Relaxed structures from a DFT study of C on O's site in Cu2O (Pn-3m)

They can include metastable forms and reference structures, such as a clean host or a free molecule. Learned potentials proposed many of the starting structures, and made any amorphous part.

A periodic cell (CCu36O17, charge -2), relaxed in r2SCAN:
54
Lattice="0 -4.2466 -8.4931 -8.4931 0 4.2466 -4.2466 8.4931 0" pbc="T T T"
O -3.189 1.066 -7.433
Cu -4.244 -2.096 -6.358
Cu -2.15 0.005 -6.358
Cu -4.223 2.191 -6.39
Cu -6.332 4.271 -6.365
O -5.294 -1.033 -5.311
O -1.095 -1.028 -5.28
O -9.53 3.147 -5.34
O -5.344 3.151 -5.281
Cu -4.23 4.279 -4.323
Cu -8.489 -4.229 -4.232
Cu -6.374 -2.141 -4.22
Cu -2.129 -2.111 -4.231
Cu -8.492 -0.079 -4.226
Cu -4.251 0.02 -4.239
Cu -10.623 2.144 -4.248
Cu -6.396 2.091 -4.234
Cu -2.126 2.127 -4.238
Cu -8.539 4.248 -4.237
C -7.435 -3.186 -3.17
O -7.437 1.023 -3.176
O -3.195 1.081 -3.172
O -7.418 5.29 -3.195
Cu -8.49 -2.127 -2.124
Cu -6.366 -0.065 -2.13
Cu -2.139 0.005 -2.125
Cu -8.471 2.098 -2.115
Cu -4.247 2.136 -2.107
Cu -10.616 4.247 -2.14
Cu -6.366 4.229 -2.141
Cu -8.491 6.355 -2.134
Cu -4.26 6.385 -2.12
O -9.529 3.142 -1.05
O -5.31 3.193 -1.057
O -5.344 7.424 -1.08
O -5.246 -1.043 -1.036
Cu -10.62 6.366 -0.051
Cu -8.495 0.024 -0.01
Cu -4.227 0.028 0.039
Cu -6.361 2.11 -0.013
Cu -2.087 2.133 0.011
Cu -8.48 4.216 -0.006
Cu -4.229 4.237 0.001
Cu -6.37 6.353 -0.018
O -11.698 5.342 1.048
O -7.418 5.286 1.043
O -7.413 1.056 1.052
O -3.172 1.093 1.088
Cu -6.359 4.245 2.118
Cu -10.647 4.267 2.091
Cu -8.475 6.349 2.102
Cu -6.377 -0.003 2.153
Cu -8.466 2.088 2.168
O -9.587 3.2 3.127

A periodic cell (CCu36O17), relaxed in r2SCAN:
54
Lattice="0 -4.2466 -8.4931 -8.4931 0 4.2466 -4.2466 8.4931 0" pbc="T T T"
O -3.19 1.068 -7.479
Cu -2.194 0.021 -6.355
Cu -4.22 2.161 -6.418
Cu -6.303 4.286 -6.365
Cu -4.302 -2.144 -6.346
O -9.492 3.131 -5.358
O -5.437 -1.154 -5.279
O -1.157 -1.008 -5.252
O -5.291 3.173 -5.309
Cu -8.16 -4.139 -4.357
Cu -6.652 -2.23 -4.3
Cu -4.356 -0.059 -4.258
Cu -8.5 -0.015 -4.303
Cu -10.58 2.091 -4.296
Cu -6.367 2.105 -4.276
Cu -8.524 4.239 -4.253
Cu -2.203 -2.069 -4.176
Cu -2.105 2.039 -4.216
Cu -4.241 4.255 -4.239
O -7.434 1.038 -3.23
O -3.241 0.984 -3.214
O -7.518 5.32 -3.163
C -7.427 -3.21 -2.93
Cu -6.383 -0.03 -2.151
Cu -4.27 2.103 -2.17
Cu -4.367 -2.147 -2.111
Cu -2.124 0.011 -2.111
Cu -8.451 2.068 -2.1
Cu -6.401 4.279 -2.14
Cu -4.252 6.414 -2.108
Cu -8.46 -2.032 -2.027
Cu -10.657 4.127 -1.99
O -5.308 3.201 -1.123
O -5.309 -1.016 -1.018
O -9.479 3.091 -0.98
O -5.208 7.565 -1.032
Cu -8.53 0.037 0.012
Cu -4.174 0.024 -0.001
Cu -6.347 2.136 -0.038
Cu -2.139 2.146 -0.003
Cu -8.428 4.223 0.019
Cu -4.251 4.252 -0.046
Cu -6.258 6.444 -0.024
Cu -10.608 6.406 0.055
O -7.384 1.061 1.031
O -7.322 5.336 0.984
O -3.158 1.099 1.106
O -11.699 5.335 1.086
Cu -6.32 -0.022 2.093
Cu -8.477 2.116 2.09
Cu -10.635 4.247 2.101
Cu -6.36 4.23 2.102
Cu -8.408 6.357 2.058
O -9.578 3.167 3.138

A periodic cell (CCu36O17, atomic moments summing to 1.9 μB), relaxed in r2SCAN:
54
Lattice="0 -4.2466 -8.4931 -8.4931 0 4.2466 -4.2466 8.4931 0" pbc="T T T"
O -3.197 1.054 -7.504
Cu -4.276 -2.12 -6.354
Cu -4.213 2.164 -6.444
Cu -6.327 4.263 -6.391
Cu -2.204 0.072 -6.319
O -9.485 3.104 -5.367
O -5.357 -1.096 -5.281
O -5.303 3.154 -5.334
O -1.194 -0.907 -5.149
Cu -10.586 2.089 -4.301
Cu -6.362 2.105 -4.265
Cu -2.12 2.11 -4.262
Cu -8.499 4.2 -4.265
Cu -4.202 4.239 -4.335
Cu -2.211 -2.063 -4.158
Cu -8.447 -0.038 -4.233
Cu -4.272 -0.026 -4.239
Cu -12.59 4.228 -4.164
Cu -6.463 -2.143 -4.145
O -3.159 1.018 -3.195
O -7.435 1.087 -3.175
O -7.488 5.277 -3.169
C -7.608 -3.032 -3.027
Cu -4.233 2.082 -2.152
Cu -10.694 4.304 -2.212
Cu -4.36 -2.162 -2.15
Cu -6.359 0.003 -2.144
Cu -2.07 -0.007 -2.115
Cu -8.513 2.141 -2.116
Cu -6.405 4.212 -2.135
Cu -4.205 6.35 -2.145
Cu -8.623 -1.986 -1.981
O -9.611 3.205 -1.103
O -5.304 3.152 -1.118
O -5.21 7.452 -1.067
O -5.309 -1.041 -1.044
Cu -8.494 4.235 -0.066
Cu -4.25 4.218 -0.053
Cu -4.194 -0.012 -0.001
Cu -6.328 2.119 0.003
Cu -2.098 2.112 0.015
Cu -10.618 6.329 -0.04
Cu -6.285 6.366 -0.048
Cu -8.52 0.092 0.093
O -11.663 5.268 1.039
O -7.364 5.268 0.966
O -7.357 1.082 1.115
O -3.183 1.081 1.084
Cu -6.306 -0.033 2.122
Cu -10.596 4.22 2.104
Cu -6.356 4.215 2.093
Cu -8.418 6.312 2.052
Cu -8.416 2.106 2.219
O -9.546 3.18 3.19

A periodic cell (CCu36O17, charge +2), relaxed in r2SCAN:
54
Lattice="0 -4.2466 -8.4931 -8.4931 0 4.2466 -4.2466 8.4931 0" pbc="T T T"
O -3.258 1.028 -7.412
O -0.821 -2.921 -7.186
Cu -4.289 -2.275 -6.478
Cu -4.349 2.191 -6.432
Cu -6.785 4.474 -6.441
Cu -2.193 0.024 -6.279
O -5.497 3.303 -5.469
O -9.501 3.011 -5.361
O -5.406 -1.277 -5.205
O -1.074 -0.921 -5.162
Cu -8.46 4.197 -4.377
Cu -4.29 4.222 -4.38
Cu -6.447 2.187 -4.313
Cu -2.178 2.179 -4.335
Cu -6.821 -2.148 -4.21
Cu -2.206 -2.064 -4.241
Cu -8.531 -0.054 -4.177
Cu -4.315 -0.113 -4.229
Cu -10.585 1.995 -4.242
C -8.103 -3.202 -3.251
O -3.202 1.044 -3.251
O -7.412 1.06 -3.165
O -7.55 5.327 -3.235
Cu -2.118 -0.022 -2.176
Cu -8.56 2.186 -2.197
Cu -11.085 4.295 -2.202
Cu -6.471 4.253 -2.165
Cu -4.234 6.29 -2.243
Cu -4.245 -2.037 -2.099
Cu -6.323 0.02 -2.056
Cu -4.25 2.09 -2.142
Cu -8.051 -1.76 -1.809
O -9.718 3.309 -1.245
O -5.367 3.17 -1.139
O -5.26 7.387 -1.145
O -5.172 -0.926 -0.93
Cu -8.536 4.256 -0.152
Cu -6.313 6.296 -0.082
Cu -10.535 6.361 -0.054
Cu -4.26 4.129 0.007
Cu -6.322 2.154 0.091
Cu -8.513 0.141 0.156
Cu -4.206 0.289 0.242
Cu -2.553 2.077 0.224
O -11.622 5.218 0.95
O -7.346 5.168 0.971
O -7.389 1.147 1.23
Cu -8.396 6.266 2.022
Cu -6.266 -0.016 2.149
Cu -10.664 4.141 2.145
Cu -6.36 4.09 2.142
Cu -8.54 2.15 2.299
O -9.729 3.099 3.371
Cu -12.211 8.113 3.999

A periodic cell (CCu36O17, charge -1, atomic moments summing to 0.9 μB), relaxed in r2SCAN:
54
Lattice="0 -4.2466 -8.4931 -8.4931 0 4.2466 -4.2466 8.4931 0" pbc="T T T"
O -3.228 1.085 -7.465
Cu -2.195 0.037 -6.378
Cu -4.228 2.229 -6.412
Cu -6.317 4.303 -6.361
Cu -4.339 -2.149 -6.314
Cu -6.359 -0.034 -6.349
O -1.131 -0.982 -5.295
O -9.505 3.115 -5.343
O -5.337 3.174 -5.282
O -5.479 -1.195 -5.23
Cu -8.379 -4.194 -4.279
Cu -8.515 -0.075 -4.287
Cu -4.383 -0.074 -4.259
Cu -10.596 2.08 -4.285
Cu -6.389 2.073 -4.268
Cu -4.215 4.284 -4.311
Cu -6.635 -2.329 -4.212
Cu -2.164 -2.082 -4.244
Cu -8.524 4.218 -4.238
O -3.272 1.042 -3.294
O -7.448 0.992 -3.224
O -7.459 5.313 -3.201
C -11.731 5.148 -2.919
Cu -6.385 -0.073 -2.151
Cu -2.169 0.041 -2.214
Cu -4.278 2.118 -2.196
Cu -6.366 4.257 -2.17
Cu -4.255 6.429 -2.161
Cu -8.509 -2.122 -2.053
Cu -4.264 -2.122 -2.122
Cu -8.413 2.065 -2.087
Cu -10.555 4.136 -1.99
O -5.303 3.19 -1.115
O -5.297 7.548 -1.148
O -5.254 -1.017 -1.039
O -9.389 3.11 -0.946
Cu -6.283 6.457 -0.054
Cu -8.501 0.047 -0.021
Cu -4.201 0.053 0.016
Cu -10.592 2.094 0.001
Cu -6.335 2.122 -0.026
Cu -2.171 2.151 -0.015
Cu -4.248 4.247 -0.042
Cu -8.357 4.25 0.047
Cu -10.575 6.413 0.019
O -7.379 1.051 1.04
O -7.275 5.361 1.035
O -3.189 1.124 1.118
O -11.678 5.353 1.053
Cu -6.341 -0.021 2.138
Cu -8.466 2.088 2.116
Cu -10.64 4.257 2.088
Cu -8.4 6.364 2.082
O -9.601 3.153 3.114

A periodic cell (CCu36O17, charge +1, atomic moments summing to 0.9 μB), relaxed in r2SCAN:
54
Lattice="0 -4.2466 -8.4931 -8.4931 0 4.2466 -4.2466 8.4931 0" pbc="T T T"
O -3.272 0.962 -7.382
O -0.777 -2.951 -7.238
Cu -4.254 -2.301 -6.462
Cu -6.761 4.447 -6.466
Cu -4.363 2.154 -6.424
Cu -6.354 -0.122 -6.342
Cu -2.156 -0.013 -6.281
O -5.494 3.291 -5.461
O -9.539 3.013 -5.317
O -5.369 -1.251 -5.23
O -1.007 -0.945 -5.178
Cu -8.47 4.207 -4.368
Cu -4.274 4.219 -4.398
Cu -2.162 -2.068 -4.256
Cu -6.447 2.174 -4.322
Cu -6.757 -2.053 -4.16
Cu -4.298 -0.088 -4.239
Cu -8.572 -0.04 -4.182
Cu -10.589 1.962 -4.187
C -8.029 -3.182 -3.3
O -3.192 1.064 -3.256
O -7.432 1.073 -3.179
O -7.544 5.355 -3.249
Cu -11.057 4.177 -2.304
Cu -4.258 6.291 -2.272
Cu -2.126 -0.025 -2.195
Cu -8.553 2.202 -2.197
Cu -6.491 4.26 -2.166
Cu -4.231 -2.006 -2.105
Cu -6.305 0.057 -2.08
Cu -4.259 2.092 -2.15
Cu -7.992 -1.753 -1.868
O -9.697 3.322 -1.229
O -5.297 7.363 -1.173
O -5.397 3.158 -1.147
O -5.158 -0.892 -0.942
Cu -10.669 2.196 -0.092
Cu -8.533 4.276 -0.127
Cu -6.343 6.29 -0.088
Cu -4.289 4.096 0.021
Cu -10.522 6.417 -0.04
Cu -6.335 2.145 0.099
Cu -8.482 0.14 0.154
Cu -2.554 2.07 0.249
Cu -4.217 0.282 0.272
O -11.623 5.247 0.917
O -7.369 5.199 1.006
O -7.403 1.163 1.265
Cu -10.702 4.161 2.129
Cu -8.426 6.295 2.06
Cu -6.317 -0.036 2.185
Cu -8.582 2.165 2.311
O -9.782 3.119 3.363
Cu -12.298 7.985 4.102

A periodic cell (CCu36O17), relaxed in r2SCAN:
54
Lattice="0 -4.2466 -8.4931 -8.4931 0 4.2466 -4.2466 8.4931 0" pbc="T T T"
O -3.165 1.08 -7.477
Cu -4.25 -2.13 -6.421
Cu -4.202 2.153 -6.403
Cu -6.291 4.276 -6.359
Cu -2.211 0.024 -6.319
O -5.385 -1.105 -5.387
O -9.47 3.132 -5.375
O -5.274 3.169 -5.302
O -1.209 -1.013 -5.184
Cu -8.002 -4.085 -4.307
Cu -6.523 -2.119 -4.267
Cu -4.338 -0.083 -4.258
Cu -8.479 0.032 -4.322
Cu -10.565 2.109 -4.298
Cu -6.356 2.111 -4.269
Cu -8.481 4.215 -4.271
Cu -2.145 1.992 -4.188
Cu -4.261 4.237 -4.188
Cu -2.248 -2.09 -4.123
O -3.238 0.918 -3.152
O -7.433 1.069 -3.214
O -7.561 5.301 -3.114
C -7.357 -3.044 -2.906
Cu -6.401 -0.048 -2.159
Cu -8.486 2.074 -2.092
Cu -4.255 2.082 -2.147
Cu -6.415 4.262 -2.118
Cu -8.754 6.293 -2.123
Cu -8.465 -1.981 -1.952
Cu -2.053 0.043 -2.037
Cu -10.668 4.191 -1.995
Cu -4.24 6.467 -2.026
O -5.288 3.206 -1.12
O -5.342 -1.015 -0.992
O -9.564 3.064 -0.982
O -5.128 7.645 -0.921
Cu -4.13 -0.015 -0.025
Cu -6.334 2.138 -0.044
Cu -2.067 2.151 -0.005
Cu -8.49 4.218 -0.022
Cu -4.244 4.277 -0.044
Cu -6.228 6.489 -0.002
Cu -8.552 0.036 0.053
Cu -10.657 6.397 0.064
O -7.356 5.345 0.903
O -7.367 1.062 1.028
O -3.107 1.081 1.067
O -11.746 5.349 1.136
Cu -6.354 4.254 2.005
Cu -8.414 6.351 2.025
Cu -6.303 -0.028 2.079
Cu -8.437 2.132 2.097
Cu -10.638 4.257 2.108
O -9.54 3.196 3.126

A periodic cell (CCu36O17, charge -1, atomic moments summing to 0.9 μB), relaxed in r2SCAN:
54
Lattice="0 -4.2466 -8.4931 -8.4931 0 4.2466 -4.2466 8.4931 0" pbc="T T T"
O -3.205 1.091 -7.474
Cu -4.294 -2.125 -6.354
Cu -2.2 0.039 -6.364
Cu -4.215 2.21 -6.411
Cu -6.32 4.294 -6.353
O -9.487 3.122 -5.362
O -5.427 -1.138 -5.296
O -5.32 3.17 -5.291
O -1.172 -0.983 -5.247
Cu -8.254 -4.138 -4.284
Cu -6.573 -2.245 -4.254
Cu -4.35 -0.057 -4.264
Cu -8.51 -0.049 -4.289
Cu -10.582 2.102 -4.29
Cu -6.383 2.082 -4.272
Cu -8.506 4.216 -4.254
Cu -4.234 4.266 -4.271
Cu -2.204 -2.08 -4.2
Cu -2.117 2.045 -4.222
O -7.44 1.01 -3.221
O -3.245 0.99 -3.218
O -7.489 5.302 -3.169
C -7.425 -3.2 -2.926
Cu -4.263 2.103 -2.167
Cu -6.384 4.249 -2.153
Cu -6.388 -0.067 -2.147
Cu -2.13 0.01 -2.125
Cu -8.449 2.057 -2.099
Cu -8.575 6.347 -2.113
Cu -4.242 6.425 -2.113
Cu -8.521 -2.067 -2.025
Cu -10.588 4.176 -2.001
O -5.297 3.193 -1.112
O -5.229 7.554 -1.055
O -5.279 -1.017 -1.018
O -9.468 3.078 -0.973
Cu -8.513 0.035 0.009
Cu -4.193 0.041 0.015
Cu -6.343 2.124 -0.037
Cu -2.142 2.158 -0.007
Cu -8.425 4.223 0.007
Cu -4.244 4.258 -0.044
Cu -10.616 6.411 0.024
Cu -6.277 6.448 -0.036
O -7.378 1.057 1.038
O -7.327 5.336 0.978
O -3.162 1.11 1.102
O -11.701 5.346 1.071
Cu -6.329 -0.014 2.127
Cu -8.462 2.099 2.116
Cu -6.361 4.232 2.091
Cu -10.648 4.253 2.09
Cu -8.413 6.351 2.052
O -9.59 3.17 3.116

A periodic cell (CCu36O17, charge -2), relaxed in r2SCAN:
54
Lattice="0 -4.2466 -8.4931 -8.4931 0 4.2466 -4.2466 8.4931 0" pbc="T T T"
O -3.182 1.094 -7.446
Cu -4.238 -2.078 -6.418
Cu -2.182 -0.001 -6.361
Cu -4.196 2.206 -6.369
Cu -6.283 4.278 -6.322
O -5.338 -0.981 -5.456
O -9.496 3.142 -5.362
O -1.162 -1.039 -5.248
O -5.312 3.145 -5.24
Cu -8.52 -0.024 -4.301
Cu -4.306 -0.032 -4.269
Cu -10.587 2.14 -4.261
Cu -6.326 -2.051 -4.25
Cu -2.174 -2.138 -4.195
Cu -2.172 1.991 -4.189
Cu -6.39 2.083 -4.225
Cu -8.51 4.216 -4.234
Cu -4.278 4.273 -4.209
Cu -8.309 -4.085 -4.07
O -7.455 1.011 -3.203
O -3.233 0.932 -3.123
O -7.457 5.273 -3.143
C -7.239 -3.025 -3.015
Cu -6.386 -0.094 -2.152
Cu -8.457 -2.071 -2.05
Cu -8.494 2.035 -2.1
Cu -4.236 2.073 -2.098
Cu -6.367 4.212 -2.13
Cu -8.581 6.338 -2.112
Cu -2.084 0 -2.032
Cu -10.56 4.242 -2.04
Cu -4.209 6.475 -2.045
O -5.28 3.181 -1.071
O -5.243 -0.991 -0.992
O -9.573 3.014 -0.991
O -5.18 7.571 -0.943
Cu -8.527 4.201 -0.061
Cu -10.654 6.375 -0.077
Cu -8.52 0 0.01
Cu -6.349 2.11 -0.021
Cu -2.068 2.157 0.007
Cu -4.226 4.269 -0.022
Cu -6.313 6.459 -0.033
Cu -4.19 0.051 0.074
O -7.444 5.346 0.892
O -7.406 1.047 1.041
O -3.102 1.1 1.114
O -11.738 5.393 1.079
Cu -6.403 4.298 1.978
Cu -8.461 6.366 2.028
Cu -8.464 2.109 2.122
Cu -10.67 4.3 2.084
Cu -6.342 0.018 2.151
O -9.595 3.21 3.083

A periodic cell (CCu80O39, charge -2), relaxed in r2SCAN:
120
Lattice="4.2466 8.4931 8.4931 8.4931 -4.2466 8.4931 4.2466 8.4931 -8.4931" pbc="T T T"
Cu 6.376 6.357 -4.252
Cu 4.261 8.521 -4.316
Cu 6.373 10.617 -4.293
O 5.308 5.305 -3.185
O 5.311 9.567 -3.198
Cu 2.121 4.232 -2.117
Cu 6.374 4.248 -2.123
Cu 4.244 6.365 -2.124
Cu 8.488 6.374 -2.132
Cu 6.361 8.506 -2.142
Cu 8.48 10.628 -2.133
Cu 6.375 12.74 -2.127
O 3.218 3.204 -1.078
O 7.418 7.439 -1.08
O 7.433 11.685 -1.055
Cu 2.118 2.103 0.016
Cu 4.26 4.249 0
Cu 8.5 4.254 0.004
Cu 6.373 6.377 -0.007
Cu 10.652 6.37 0.008
Cu 4.247 8.481 -0.003
Cu 8.484 8.492 -0.017
Cu 6.372 10.614 -0.007
Cu 10.613 10.604 -0.005
Cu 8.498 12.74 0.009
O 5.325 1.052 1.045
O 5.309 9.549 1.05
O 9.538 9.552 1.049
C 1.055 1.063 1.074
O 5.32 5.317 1.063
O 9.556 5.311 1.06
O 9.559 13.794 1.063
Cu 2.118 0.005 2.111
Cu 4.235 2.109 2.107
Cu 8.501 2.121 2.12
Cu 2.118 4.182 2.115
Cu 6.378 4.249 2.12
Cu 10.654 4.263 2.122
Cu 4.248 6.364 2.126
Cu 8.502 6.37 2.114
Cu 12.745 6.368 2.122
Cu 6.375 8.495 2.114
Cu 10.603 8.499 2.118
Cu 8.487 10.616 2.116
Cu 6.374 12.738 2.123
Cu 10.616 12.731 2.114
Cu 8.513 14.92 2.101
O 3.217 -1.105 3.195
O 11.643 3.148 3.216
O 3.249 3.214 3.214
O 7.438 3.182 3.178
O 7.442 7.436 3.17
O 11.645 7.473 3.213
O 7.431 11.675 3.184
O 11.683 11.667 3.17
Cu 4.241 -0.005 4.232
Cu 8.481 -0.02 4.244
Cu 6.362 2.129 4.23
Cu 8.509 4.232 4.237
Cu 6.391 6.385 4.25
Cu 10.621 6.367 4.245
Cu 4.254 8.491 4.244
Cu 8.493 8.497 4.245
Cu 6.373 10.607 4.242
Cu 10.619 10.618 4.241
Cu 8.494 12.74 4.243
Cu 12.739 12.728 4.236
Cu 10.597 2.094 4.271
Cu 4.288 4.274 4.27
Cu 12.736 8.505 4.252
O 9.531 1.032 5.32
O 5.285 1.083 5.286
O 5.341 5.336 5.33
O 9.58 5.276 5.3
O 5.317 9.546 5.293
O 9.56 9.556 5.304
O 13.803 9.56 5.314
O 13.789 13.8 5.297
Cu 6.341 0.014 6.339
Cu 8.508 -2.156 6.411
Cu 8.483 2.104 6.378
Cu 10.629 4.221 6.374
Cu 6.386 4.255 6.383
Cu 8.525 6.343 6.352
Cu 4.245 6.379 6.376
Cu 12.75 6.368 6.361
Cu 6.373 8.496 6.392
Cu 10.616 8.491 6.368
Cu 8.5 10.619 6.365
Cu 12.742 10.624 6.373
Cu 14.848 12.735 6.359
O 7.399 -1.039 7.383
O 7.433 3.174 7.437
O 11.674 3.161 7.449
O 7.464 7.393 7.396
O 11.686 7.426 7.422
O 11.682 11.686 7.437
O 15.889 11.661 7.408
Cu 8.5 -4.229 8.503
Cu 8.502 -0.073 8.513
Cu 10.606 2.1 8.508
Cu 8.5 4.234 8.493
Cu 6.363 6.392 8.492
Cu 10.625 6.364 8.482
Cu 8.456 8.498 8.497
Cu 12.742 8.487 8.487
Cu 10.625 10.609 8.488
Cu 14.853 10.615 8.489
O 9.573 5.294 9.541
O 9.552 1.037 9.561
O 13.801 9.543 9.554
Cu 8.5 2.107 10.607
Cu 10.62 4.231 10.612
Cu 8.511 6.352 10.608
Cu 12.742 6.362 10.608
Cu 10.618 8.485 10.6
O 11.683 3.181 11.68
O 11.674 7.419 11.664
Cu 10.618 2.118 12.737
Cu 10.615 6.361 12.735

A periodic cell (CCu80O39), relaxed in r2SCAN:
120
Lattice="4.2466 8.4931 8.4931 8.4931 -4.2466 8.4931 4.2466 8.4931 -8.4931" pbc="T T T"
Cu 6.395 6.304 -4.188
Cu 4.244 8.481 -4.193
Cu 6.356 10.626 -4.181
O 5.286 5.275 -3.141
O 5.295 9.552 -3.12
Cu 6.358 4.222 -2.081
Cu 8.525 6.337 -2.117
Cu 4.226 6.352 -2.092
Cu 6.367 8.479 -2.086
Cu 8.47 10.646 -2.137
O 7.433 7.383 -1.065
O 3.08 3.11 -0.981
O 7.441 11.707 -1.042
Cu 1.803 2.03 -0.112
Cu 6.305 2.135 0.036
Cu 4.166 4.207 0.017
Cu 8.52 4.244 0.03
Cu 6.338 6.348 -0.01
Cu 10.609 6.384 -0.038
Cu 4.246 8.487 0.017
Cu 8.476 8.484 -0.027
Cu 6.376 10.628 0
Cu 8.518 12.762 0.014
O 5.257 5.288 1.033
O 9.525 9.577 1.012
O 5.231 1.057 1.079
O 9.606 5.314 1.066
O 5.313 9.564 1.06
O 9.599 13.816 1.065
C 1.073 1.051 1.287
Cu 4.136 2.092 2.13
Cu 8.496 2.139 2.085
Cu 6.337 4.24 2.089
Cu 10.69 4.277 2.129
Cu 4.221 6.349 2.12
Cu 8.515 6.364 2.114
Cu 6.384 8.503 2.116
Cu 10.569 8.553 2.124
Cu 8.477 10.641 2.085
Cu 10.638 12.737 2.127
Cu 8.532 14.883 2.129
Cu 2.043 -0.151 2.222
Cu 12.825 6.496 2.21
O 7.414 3.185 3.142
O 3.243 -1.175 3.232
O 3.151 3.194 3.218
O 11.693 3.179 3.204
O 7.447 7.428 3.167
O 11.628 7.529 3.215
O 7.429 11.714 3.151
O 11.691 11.693 3.211
Cu 8.488 -0.012 4.231
Cu 6.354 2.133 4.212
Cu 10.616 2.112 4.241
Cu 8.493 4.218 4.212
Cu 4.233 4.263 4.248
Cu 6.364 6.388 4.233
Cu 10.62 6.391 4.242
Cu 4.26 8.504 4.21
Cu 8.481 8.513 4.241
Cu 6.384 10.628 4.199
Cu 4.253 -0.047 4.268
Cu 12.709 8.548 4.293
Cu 10.599 10.648 4.26
Cu 8.474 12.736 4.262
Cu 12.774 12.728 4.281
O 9.572 1.025 5.296
O 5.276 1.097 5.279
O 5.293 5.338 5.302
O 9.586 5.259 5.26
O 5.33 9.563 5.258
O 9.509 9.605 5.313
O 13.798 9.588 5.35
O 13.865 13.762 5.344
Cu 8.489 -2.115 6.318
Cu 6.329 0.015 6.327
Cu 8.504 2.1 6.342
Cu 6.372 4.27 6.347
Cu 8.533 6.336 6.311
Cu 6.415 8.485 6.304
Cu 10.59 -0.044 6.4
Cu 10.626 4.217 6.363
Cu 4.277 6.41 6.405
Cu 12.73 6.399 6.403
Cu 10.586 8.543 6.365
Cu 14.868 8.513 6.388
Cu 8.429 10.622 6.406
Cu 12.725 10.631 6.416
Cu 14.961 12.752 6.428
O 7.4 -1.048 7.371
O 7.434 3.177 7.382
O 7.477 7.401 7.365
O 11.658 7.487 7.427
O 11.666 3.173 7.465
O 11.665 11.675 7.497
O 16.059 11.762 7.53
Cu 4.642 8.589 8.336
Cu 6.361 2.126 8.444
Cu 8.502 4.23 8.449
Cu 6.422 6.341 8.449
Cu 8.442 0.015 8.463
Cu 10.591 2.11 8.513
Cu 10.632 6.376 8.472
Cu 8.492 8.476 8.457
Cu 12.748 8.528 8.477
Cu 14.95 10.672 8.511
O 9.585 5.276 9.507
O 13.827 9.604 9.506
O 9.51 1.049 9.556
Cu 10.563 -0.022 10.629
Cu 8.483 2.143 10.616
Cu 10.621 4.225 10.603
Cu 8.553 6.305 10.626
Cu 12.735 6.387 10.601
Cu 10.578 8.502 10.613
Cu 14.88 8.544 10.578
O 11.675 3.175 11.686
O 11.656 7.439 11.659
Cu 10.635 6.352 12.745
Cu 10.617 2.146 12.78

A periodic cell (CCu80O39, charge +2), relaxed in r2SCAN:
120
Lattice="4.2466 8.4931 8.4931 8.4931 -4.2466 8.4931 4.2466 8.4931 -8.4931" pbc="T T T"
Cu 5.875 8.519 -6.419
Cu 6.368 6.474 -4.334
Cu 6.388 10.627 -4.302
O 5.261 9.561 -3.293
O 5.413 5.348 -3.21
Cu 6.334 8.524 -2.192
Cu 6.456 4.308 -2.083
Cu 4.317 6.376 -2.134
Cu 8.519 10.524 -2.133
Cu 6.455 12.783 -2.06
Cu 2.149 4.14 -2.01
Cu 8.494 6.363 -2.007
O 7.355 7.479 -1.066
O 7.482 11.618 -1.064
O 7.484 3.312 -0.917
O 3.007 2.977 -0.837
Cu 6.394 2.155 0.021
Cu 6.331 6.36 -0.004
Cu 4.267 8.487 0.022
Cu 6.378 10.596 0.013
Cu 8.514 12.701 0.027
Cu 1.623 2.029 0.083
Cu 4.141 4.129 0.077
Cu 10.175 6.234 0.138
Cu 8.494 8.411 0.058
Cu 8.506 4.485 0.216
O 5.334 1.029 1.043
O 5.253 5.269 1.029
C 13.085 5.259 1.065
O 5.331 9.541 1.112
O 9.545 9.532 1.087
O 9.549 13.799 1.107
O 11.869 5.532 1.328
Cu 8.5 6.153 1.928
Cu 10.184 4.348 1.987
Cu 4.346 2.13 2.142
Cu 8.507 2.2 2.109
Cu 2.172 4.229 2.134
Cu 6.348 4.242 2.111
Cu 4.253 6.385 2.111
Cu 6.442 8.465 2.137
Cu 6.407 12.791 2.149
Cu 8.434 14.945 2.072
Cu 10.621 8.567 2.226
Cu 8.499 10.61 2.17
Cu 10.638 12.753 2.181
Cu 13.15 6.773 2.393
O 3.033 -0.874 3.01
O 11.513 3.314 3.004
O 7.582 7.373 3.106
O 3.288 3.207 3.212
O 7.366 3.154 3.209
O 7.451 11.71 3.227
O 11.71 11.68 3.239
O 11.719 7.627 3.364
Cu 8.543 4.247 4.119
Cu 12.659 4.269 4.118
Cu 4.175 0.026 4.163
Cu 10.649 2.171 4.18
Cu 6.5 6.361 4.211
Cu 8.527 8.489 4.245
Cu 8.582 0.007 4.306
Cu 6.371 2.037 4.287
Cu 4.343 4.26 4.3
Cu 10.659 6.451 4.296
Cu 4.299 8.559 4.275
Cu 6.397 10.656 4.326
Cu 10.604 10.66 4.329
Cu 8.556 12.771 4.26
Cu 12.769 12.766 4.293
Cu 12.767 8.684 4.435
O 9.632 5.242 5.228
O 5.321 0.917 5.322
O 9.731 1.033 5.332
O 5.442 5.33 5.331
O 5.329 9.599 5.413
O 9.502 9.598 5.378
O 13.814 13.838 5.376
O 13.907 9.7 5.453
Cu 10.687 4.197 6.329
Cu 8.564 6.293 6.308
Cu 4.297 6.371 6.348
Cu 8.604 2.05 6.386
Cu 6.464 4.201 6.384
Cu 12.739 6.352 6.36
Cu 6.445 8.467 6.372
Cu 10.619 8.532 6.415
Cu 14.887 12.778 6.443
Cu 8.446 -2.157 6.526
Cu 6.326 -0.135 6.476
Cu 8.392 10.55 6.516
Cu 12.801 10.743 6.514
O 7.505 3.098 7.442
O 11.715 3.146 7.447
O 7.501 7.336 7.402
O 16.001 11.699 7.439
O 11.704 7.431 7.451
O 7.276 -1.228 7.629
Cu 4.856 8.136 8.273
Cu 6.41 2.057 8.51
Cu 10.636 2.057 8.488
Cu 8.519 4.211 8.523
Cu 6.453 6.267 8.506
Cu 10.631 6.37 8.525
Cu 8.564 8.414 8.47
Cu 12.774 8.509 8.508
Cu 14.884 10.675 8.491
Cu 8.418 -0.104 8.58
O 9.545 1.01 9.565
O 9.518 5.342 9.596
O 13.831 9.602 9.565
Cu 8.518 2.127 10.638
Cu 8.411 6.468 10.577
Cu 10.647 8.496 10.65
Cu 10.612 4.296 10.656
Cu 12.774 6.379 10.674
O 11.739 3.248 11.681
O 11.722 7.461 11.745
Cu 10.701 2.221 12.808
Cu 10.649 6.4 12.809
